Relaxed structures: GeSn2N4

In GeSn2N4 at 5 GPa, every Ge atom was replaced by Zr or Hf. Each began in the structure of GeSn2N4, and the atoms and the lattice relaxed at 5 GPa within its symmetry.

ZrSn2N4 (P21/m), at 5 GPa, relaxed in PBEsol (VASP):
{"group": "P2_1/m", "cell": {"a": 8.052, "b": 3.482, "c": 8.39, "beta": 114.83}, "sites": [["N", "2e", 0.0236, 0.25, 0.2248], ["N", "2e", 0.2757, 0.25, 0.6571], ["N", "2e", 0.3577, 0.25, 0.0115], ["N", "2e", 0.3781, 0.75, 0.3566], ["Sn", "2e", 0.1126, 0.25, 0.7856], ["Sn", "2e", 0.2897, 0.25, 0.424], ["Zr", "2e", 0.4595, 0.75, 0.1503]]}

HfSn2N4 (P21/m), at 5 GPa, relaxed in PBEsol (VASP):
{"group": "P2_1/m", "cell": {"a": 8.047, "b": 3.476, "c": 8.249, "beta": 114.23}, "sites": [["Hf", "2e", 0.4646, 0.75, 0.1526], ["N", "2e", 0.0219, 0.25, 0.2166], ["N", "2e", 0.2739, 0.25, 0.6575], ["N", "2e", 0.3618, 0.25, 0.0173], ["N", "2e", 0.3762, 0.75, 0.3542], ["Sn", "2e", 0.1147, 0.25, 0.7939], ["Sn", "2e", 0.285, 0.25, 0.4193]]}
